Computed properties of Cs2CuIrBr6 (Fm-3m)

Cs2CuIrBr6 was derived from Cs2AgIrCl6 (Fm-3m) by replacing Ag by Cu, then replacing Cl by Br.

Method
The geometry is from r2SCAN (VASP, 500 eV cutoff) under symmetry constraints. Single-point runs followed with the hybrid HSE06 (VASP). Values from PBEsol (VASP) follow a separate relaxation.

Computing times, on virtual CPUs of a shared Intel Xeon server
Method | k-points | One run
r2SCAN (VASP) | 6×6×6 | not given
r2SCAN (GPAW) | 6×6×6 | 3 min on 6 CPUs
PBEsol (VASP) | 6×6×6 | not given
HSE06 (VASP) | 3×3×3 | not given
One run is the wall time to compute the 10-atom cell from scratch, at fixed geometry with those k-points, plus any analysis of its bands, orbitals and charges, which differs between methods.

A machine-learned potential finds that this structure, once disturbed, distorts and gains at least 61 meV per atom. Spin-orbit coupling is left out of the properties listed below, though the crystal holds Ir. The formation energy's elemental references include the Br2 molecule. The density of states is a broadened average over interpolated bands, and can be 20% or more from the value at the Fermi level itself.

Properties
Band gap (eV): r2SCAN gives 0.37, HSE06 gives 1.41, PBEsol gives 0.00
Formation energy (eV/atom): r2SCAN gives −1.122, PBEsol gives −0.967
Volume per atom (Å³): r2SCAN gives 28.83, PBEsol gives 27.44
Density of states at E_F (states/eV per atom): PBEsol gives 0.47

In r2SCAN the gap is direct; the valence edge is mainly Ir d and Br p; the conduction edge is mainly Ir d.

Stability
At 0 K, the machine-learned potential MACE-MPA-0 finds it unstable against strain.

Structure
The crystal is cubic (Fm-3m). Its primitive cell in POSCAR format:
Cs2CuIrBr6
1.0
0 5.2434 5.2434
5.2434 0 5.2434
5.2434 5.2434 0
Br Cu Cs Ir
6 1 2 1
Direct
0.7432 0.2568 0.2568
0.2568 0.7432 0.7432
0.2568 0.7432 0.2568
0.7432 0.2568 0.7432
0.2568 0.2568 0.7432
0.7432 0.7432 0.2568
0 0 0
0.25 0.25 0.25
0.75 0.75 0.75
0.5 0.5 0.5